Trigonal Mg2CoBr6 from first principles

The starting structure is a calculated one from the Alexandria database (agm005786626).

How was it computed?
VASP relaxed the cell in r2SCAN+rVV10, with PBE PAW potentials (Mg, Co, Br), a 450 eV cutoff, Gaussian smearing of 0.02 eV. That geometry also served for the hybrid HSE06 (VASP) and the hybrid HSEsol (VASP). A copy was also relaxed with rev-vdW-DF2 (VASP).

Computing times, on virtual CPUs of a shared Intel Xeon server
Method | k-points | One run
r2SCAN+rVV10 (VASP) | 5×5×5 | 2.8 min on 16 CPUs
rev-vdW-DF2 (VASP) | 5×5×5 | 9.6 min on 6 CPUs
HSE06 (VASP) | 3×3×3 | 6.9 min on 8 CPUs
HSEsol (VASP) | 3×3×3 | 5.9 min on 8 CPUs
One run is the wall time to compute the 9-atom cell from scratch, at fixed geometry with those k-points, plus any analysis of its bands, orbitals and charges, which differs between methods.

The formation energy's elemental references include the Br2 molecule. HSEsol is HSE06's screened hybrid on PBEsol in place of PBE. The spins were started parallel, and another order may lie lower.

What does the calculation predict?
Property | Method and value
Band gap (eV) | r2SCAN+rVV10 gives 1.59, HSE06 gives 3.69, rev-vdW-DF2 gives 0.27, HSEsol gives 3.53
Formation energy (eV/atom) | r2SCAN+rVV10 gives −1.554, rev-vdW-DF2 gives −1.342
Spin moment per atom (μB) | r2SCAN+rVV10 gives 0.33, HSE06 gives 0.33, rev-vdW-DF2 gives 0.33, HSEsol gives 0.33
Volume per atom (Å³) | r2SCAN+rVV10 gives 25.72, rev-vdW-DF2 gives 25.70

In r2SCAN+rVV10 the valence edge is mainly Co d and Br p; the conduction edge is mainly Co d. PBEsol+DMFT in the program w2dynamics has no result, as its self-consistent loop didn't settle.

Where are the atoms?
The crystal is trigonal (P-31m). Its primitive cell in extended XYZ format, in Å:
9
Lattice="6.561 0 0 -3.2805 5.682 0 0 0 6.2082" pbc="T T T"
Mg 0 3.788 0
Mg 3.28 1.894 0
Co 0 0 0
Br 2.143 0 1.475
Br 4.418 0 4.733
Br -1.071 1.856 1.475
Br -2.209 3.826 4.733
Br 2.209 3.826 1.475
Br 1.071 1.856 4.733

Mg has 6 Br at 2.66 Å; Co has 6 Br at 2.60 Å.